Relaxed structures: Sr2ZnPBi

In Sr2ZnPBi, every Zn atom was replaced by Cu, Cd or Hg. Each began in the structure of Sr2ZnPBi, and the atoms and the lattice relaxed within its symmetry.

Sr2ZnPBi (P21/m), relaxed in r2SCAN (our DFT code):
{"group": "P2_1/m", "cell": {"a": 7.649, "b": 4.499, "c": 9.458, "beta": 107.02}, "sites": [["Bi", "2e", 0.3056, 0.25, 0.6988], ["P", "2e", 0.1737, 0.25, 0.1766], ["Sr", "2e", 0.1955, 0.75, 0.3921], ["Sr", "2e", 0.2233, 0.75, 0.9729], ["Zn", "2e", 0.482, 0.25, 0.2585]]}

Sr2ZnPBi (P21/m), relaxed in PBEsol (our DFT code):
{"group": "P2_1/m", "cell": {"a": 7.533, "b": 4.461, "c": 9.294, "beta": 106.49}, "sites": [["Bi", "2e", 0.3064, 0.25, 0.6979], ["P", "2e", 0.1678, 0.25, 0.1756], ["Sr", "2e", 0.1949, 0.75, 0.3929], ["Sr", "2e", 0.2273, 0.75, 0.9741], ["Zn", "2e", 0.479, 0.25, 0.2611]]}

Sr2ZnPBi (P21/m), relaxed in HISS (our DFT code):
{"group": "P2_1/m", "cell": {"a": 7.712, "b": 4.482, "c": 9.453, "beta": 107.1}, "sites": [["Bi", "2e", 0.3062, 0.25, 0.6986], ["P", "2e", 0.1761, 0.25, 0.1769], ["Sr", "2e", 0.189, 0.75, 0.3904], ["Sr", "2e", 0.2181, 0.75, 0.9713], ["Zn", "2e", 0.4831, 0.25, 0.2593]]}

Sr2ZnPBi (P21/m), relaxed in LDA (SIESTA):
{"group": "P2_1/m", "cell": {"a": 7.421, "b": 4.435, "c": 9.113, "beta": 105.68}, "sites": [["Bi", "2e", 0.3056, 0.25, 0.6961], ["P", "2e", 0.1629, 0.25, 0.1744], ["Sr", "2e", 0.191, 0.75, 0.3938], ["Sr", "2e", 0.2322, 0.75, 0.9743], ["Zn", "2e", 0.476, 0.25, 0.2655]]}

Sr2CuPBi (P21/m), relaxed in PBEsol (our DFT code):
{"group": "P2_1/m", "cell": {"a": 7.349, "b": 4.31, "c": 9.532, "beta": 107.89}, "sites": [["Bi", "2e", 0.2997, 0.25, 0.7041], ["Cu", "2e", 0.4812, 0.25, 0.2536], ["P", "2e", 0.1719, 0.25, 0.1793], ["Sr", "2e", 0.2188, 0.75, 0.4008], ["Sr", "2e", 0.238, 0.75, 0.9778]]}

Sr2CuPBi (P21/m), relaxed in HISS (our DFT code):
{"group": "P2_1/m", "cell": {"a": 7.689, "b": 4.239, "c": 9.802, "beta": 108.45}, "sites": [["Bi", "2e", 0.2971, 0.25, 0.7015], ["Cu", "2e", 0.4772, 0.25, 0.2535], ["P", "2e", 0.1775, 0.25, 0.1787], ["Sr", "2e", 0.2059, 0.75, 0.3947], ["Sr", "2e", 0.2233, 0.75, 0.9744]]}

Sr2CuPBi (P21/m), relaxed in LDA (SIESTA):
{"group": "P2_1/m", "cell": {"a": 7.226, "b": 4.293, "c": 9.361, "beta": 107.25}, "sites": [["Bi", "2e", 0.2947, 0.25, 0.7033], ["Cu", "2e", 0.4806, 0.25, 0.254], ["P", "2e", 0.1682, 0.25, 0.1793], ["Sr", "2e", 0.2191, 0.75, 0.4027], ["Sr", "2e", 0.2428, 0.75, 0.9793]]}

Sr2CdPBi (P21/m), relaxed in PBEsol (our DFT code):
{"group": "P2_1/m", "cell": {"a": 7.894, "b": 4.541, "c": 9.198, "beta": 105.3}, "sites": [["Bi", "2e", 0.2929, 0.25, 0.6932], ["Cd", "2e", 0.4797, 0.25, 0.2736], ["P", "2e", 0.1595, 0.25, 0.1736], ["Sr", "2e", 0.1732, 0.75, 0.3892], ["Sr", "2e", 0.2165, 0.75, 0.9704]]}

Sr2CdPBi (P21/m), relaxed in HISS (our DFT code):
{"group": "P2_1/m", "cell": {"a": 8.091, "b": 4.553, "c": 9.405, "beta": 106.05}, "sites": [["Bi", "2e", 0.2881, 0.25, 0.6926], ["Cd", "2e", 0.4876, 0.25, 0.2656], ["P", "2e", 0.1713, 0.25, 0.1746], ["Sr", "2e", 0.1725, 0.75, 0.3866], ["Sr", "2e", 0.204, 0.75, 0.9653]]}

Sr2HgPBi (P21/m), relaxed in PBEsol (our DFT code):
{"group": "P2_1/m", "cell": {"a": 7.825, "b": 4.549, "c": 9.26, "beta": 105.99}, "sites": [["Bi", "2e", 0.2837, 0.25, 0.6989], ["Hg", "2e", 0.4833, 0.25, 0.2621], ["P", "2e", 0.158, 0.25, 0.1771], ["Sr", "2e", 0.1901, 0.75, 0.3943], ["Sr", "2e", 0.2195, 0.75, 0.9762]]}

Sr2HgPBi (P21/m), relaxed in HISS (our DFT code):
{"group": "P2_1/m", "cell": {"a": 8.014, "b": 4.563, "c": 9.437, "beta": 106.72}, "sites": [["Bi", "2e", 0.2828, 0.25, 0.6967], ["Hg", "2e", 0.4895, 0.25, 0.2585], ["P", "2e", 0.1698, 0.25, 0.1765], ["Sr", "2e", 0.1861, 0.75, 0.3905], ["Sr", "2e", 0.2088, 0.75, 0.9703]]}

Sr2HgPBi (P21/m), relaxed in LDA (SIESTA):
{"group": "P2_1/m", "cell": {"a": 7.616, "b": 4.506, "c": 9.024, "beta": 104.32}, "sites": [["Bi", "2e", 0.2861, 0.25, 0.6999], ["Hg", "2e", 0.4775, 0.25, 0.2657], ["P", "2e", 0.1479, 0.25, 0.1786], ["Sr", "2e", 0.1898, 0.75, 0.3988], ["Sr", "2e", 0.2288, 0.75, 0.9806]]}

Sr2CdPBi (P21/m), held on the lattice of Sr2ZnPBi, relaxed in r2SCAN (our DFT code):
{"group": "P2_1/m", "cell": {"a": 7.647, "b": 4.501, "c": 9.456, "beta": 107.01}, "sites": [["Bi", "2e", 0.2808, 0.25, 0.6952], ["Cd", "2e", 0.4888, 0.25, 0.2699], ["P", "2e", 0.1585, 0.25, 0.1753], ["Sr", "2e", 0.1815, 0.75, 0.3889], ["Sr", "2e", 0.2262, 0.75, 0.9792]]}

Sr2CdPBi (P21/m), held on the lattice of Sr2ZnPBi, relaxed in PBEsol (our DFT code):
{"group": "P2_1/m", "cell": {"a": 7.53, "b": 4.463, "c": 9.293, "beta": 106.47}, "sites": [["Bi", "2e", 0.283, 0.25, 0.6964], ["Cd", "2e", 0.4838, 0.25, 0.2738], ["P", "2e", 0.1512, 0.25, 0.1749], ["Sr", "2e", 0.1805, 0.75, 0.3905], ["Sr", "2e", 0.2317, 0.75, 0.9822]]}

Sr2CdPBi (P21/m), held on the lattice of Sr2ZnPBi, relaxed in HISS (our DFT code):
{"group": "P2_1/m", "cell": {"a": 7.711, "b": 4.484, "c": 9.45, "beta": 107.09}, "sites": [["Bi", "2e", 0.2823, 0.25, 0.694], ["Cd", "2e", 0.4897, 0.25, 0.27], ["P", "2e", 0.1622, 0.25, 0.1752], ["Sr", "2e", 0.176, 0.75, 0.3869], ["Sr", "2e", 0.2204, 0.75, 0.9765]]}

Sr2CdPBi (P21/m), held on the lattice of Sr2ZnPBi, relaxed in LDA (SIESTA):
{"group": "P2_1/m", "cell": {"a": 7.416, "b": 4.437, "c": 9.109, "beta": 105.59}, "sites": [["Bi", "2e", 0.2877, 0.25, 0.6961], ["Cd", "2e", 0.477, 0.25, 0.2859], ["P", "2e", 0.1443, 0.25, 0.1729], ["Sr", "2e", 0.1745, 0.75, 0.3912], ["Sr", "2e", 0.2395, 0.75, 0.9837]]}
